Relaxed structures: BaPdSn3

One point defect at a time was put into BaPdSn3: Sn vacancy (8-fold site); Pd-on-Sn antisite (8-fold site); Pd interstitial. The perfect cell has 25 atoms. Its lattice was held, and the atoms relaxed.

A neutral Sn vacancy (8-fold site) in BaPdSn3 (I4mm), 25-atom cell, relaxed in r2SCAN:
24
Lattice="7.3883 2.4628 5.6243 2.4628 -7.3883 5.6243 7.3883 2.4628 -5.6243" pbc="T T T"
Sn 7.395 0.08 -2.862
Sn 9.909 2.478 -2.804
Ba 4.93 -0.008 -0.005
Ba 9.851 0 -0.039
Sn 7.412 -2.443 1.01
Sn 12.29 2.443 1.01
Sn 7.388 -4.926 2.834
Sn 4.919 -2.542 2.762
Sn 9.867 -2.467 2.814
Sn 7.331 0.036 2.812
Sn 12.371 -0.036 2.812
Sn 9.835 2.467 2.814
Pd 9.851 0 3.875
Pd 4.896 -4.944 3.97
Pd 9.881 -4.907 3.97
Pd 4.929 -0.208 4.011
Pd 14.773 0.208 4.011
Ba 12.368 -2.461 5.549
Ba 7.384 -2.455 5.62
Sn 9.851 0 6.555
Sn 4.907 -4.955 6.669
Sn 9.869 -4.897 6.669
Sn 9.794 -2.478 8.445
Ba 9.797 -4.928 11.173

A neutral Sn vacancy (8-fold site) in BaPdSn3 (I4mm), 25-atom cell, relaxed in PBEsol:
24
Lattice="7.3167 2.4389 5.5576 2.4389 -7.3167 5.5576 7.3167 2.4389 -5.5576" pbc="T T T"
Sn 7.323 0.067 -2.82
Sn 9.806 2.453 -2.765
Ba 4.883 -0.023 -0.007
Ba 9.756 0 -0.023
Sn 7.345 -2.424 0.984
Sn 12.166 2.424 0.984
Sn 4.871 -2.506 2.737
Sn 7.317 -4.878 2.805
Sn 9.778 -2.446 2.779
Sn 7.264 0.036 2.776
Sn 12.247 -0.036 2.776
Sn 9.733 2.446 2.779
Pd 9.756 0 3.831
Pd 4.852 -4.892 3.927
Pd 9.782 -4.864 3.927
Pd 4.883 -0.169 3.946
Pd 14.628 0.169 3.946
Ba 12.24 -2.438 5.5
Ba 7.311 -2.416 5.551
Sn 9.756 0 6.473
Sn 4.902 -4.906 6.583
Sn 9.732 -4.85 6.583
Sn 9.705 -2.453 8.35
Ba 9.711 -4.879 11.058

A neutral Pd-on-Sn antisite (8-fold site) in BaPdSn3 (I4mm), 25-atom cell, relaxed in r2SCAN:
25
Lattice="7.3883 2.4628 5.6243 2.4628 -7.3883 5.6243 7.3883 2.4628 -5.6243" pbc="T T T"
Sn 7.393 0.024 -2.805
Sn 9.888 2.482 -2.781
Pd 7.403 2.467 -1.648
Ba 4.929 -0.062 -0.034
Ba 9.851 0 0.021
Sn 7.421 -2.461 1.007
Sn 12.281 2.461 1.007
Sn 7.388 -4.926 2.839
Sn 4.921 -2.487 2.82
Sn 9.899 -2.471 2.817
Sn 7.341 0.048 2.812
Sn 12.361 -0.048 2.812
Sn 9.803 2.471 2.817
Pd 9.851 0 3.921
Pd 4.911 -4.93 3.977
Pd 4.931 -0.047 3.968
Pd 14.771 0.047 3.968
Ba 12.339 -2.471 5.587
Ba 7.385 -2.401 5.59
Sn 9.851 0 6.612
Sn 5.108 -4.951 6.683
Sn 9.669 -4.9 6.683
Pd 7.388 -4.926 8.141
Sn 9.814 -2.482 8.467
Ba 9.825 -4.918 11.211

A neutral Pd-on-Sn antisite (8-fold site) in BaPdSn3 (I4mm), 25-atom cell, relaxed in PBEsol:
25
Lattice="7.3167 2.4389 5.5576 2.4389 -7.3167 5.5576 7.3167 2.4389 -5.5576" pbc="T T T"
Sn 7.322 0.016 -2.76
Sn 9.792 2.461 -2.749
Pd 7.333 2.444 -1.629
Ba 4.88 -0.068 -0.026
Ba 9.756 0 0.029
Sn 7.348 -2.434 0.981
Sn 12.163 2.434 0.981
Sn 7.317 -4.878 2.809
Sn 4.873 -2.455 2.798
Sn 9.805 -2.446 2.779
Sn 7.275 0.049 2.779
Sn 12.237 -0.049 2.779
Sn 9.706 2.446 2.779
Pd 4.861 -4.883 3.929
Pd 4.885 -0.021 3.912
Pd 9.756 0 3.876
Pd 14.626 0.021 3.912
Ba 7.315 -2.371 5.532
Ba 12.224 -2.448 5.528
Ba 17.043 -2.43 5.528
Sn 9.756 0 6.525
Sn 5.079 -4.901 6.585
Sn 9.554 -4.854 6.585
Pd 7.317 -4.878 8.077
Sn 9.719 -2.461 8.367

A neutral Pd interstitial in BaPdSn3 (I4mm), 25-atom cell, relaxed in r2SCAN:
26
Lattice="7.3883 2.4628 5.6243 2.4628 -7.3883 5.6243 7.3883 2.4628 -5.6243" pbc="T T T"
Sn 9.84 2.52 -2.867
Sn 7.383 -0.012 -2.797
Pd 9.839 -2.463 -0.059
Ba 4.913 0 -0.023
Ba 9.813 0.345 -0.011
Sn 7.324 -2.484 0.938
Sn 12.302 2.463 1.026
Sn 7.384 -4.895 2.8
Sn 9.839 -2.463 2.783
Sn 4.89 -2.447 2.827
Sn 7.375 -0.058 2.757
Sn 12.294 -0.03 2.8
Sn 9.832 2.475 2.827
Pd 4.94 -4.913 3.915
Pd 9.844 -4.914 3.931
Pd 4.913 0 3.94
Pd 9.834 -0.011 3.931
Pd 14.738 -0.013 3.915
Ba 12.296 -2.478 5.615
Ba 7.382 -2.447 5.615
Ba 7.403 2.118 5.613
Sn 4.966 -4.904 6.562
Sn 9.782 -4.9 6.621
Sn 9.896 -0.026 6.621
Sn 9.839 -2.463 8.44
Sn 7.4 -4.941 8.452

A neutral Pd interstitial in BaPdSn3 (I4mm), 25-atom cell, relaxed in PBEsol:
26
Lattice="7.3167 2.4389 5.5576 2.4389 -7.3167 5.5576 7.3167 2.4389 -5.5576" pbc="T T T"
Sn 7.317 -0.011 -2.764
Sn 9.748 2.489 -2.83
Pd 9.744 -2.439 -0.069
Ba 4.866 0 -0.013
Ba 9.718 0.338 0.005
Sn 7.24 -2.461 0.923
Sn 12.183 2.439 1.003
Sn 7.3 -0.05 2.727
Sn 7.312 -4.851 2.772
Sn 4.839 -2.425 2.8
Sn 9.744 -2.439 2.754
Sn 12.175 -0.026 2.772
Sn 9.731 2.45 2.794
Pd 4.887 -4.867 3.867
Pd 9.752 -4.868 3.881
Pd 4.866 0 3.899
Pd 9.735 -0.009 3.881
Pd 14.6 -0.01 3.867
Ba 12.176 -2.458 5.557
Ba 7.312 -2.42 5.557
Ba 7.33 2.101 5.563
Sn 4.931 -4.856 6.481
Sn 9.686 -4.856 6.524
Sn 9.801 -0.022 6.524
Sn 9.744 -2.439 8.319
Sn 7.332 -4.892 8.358
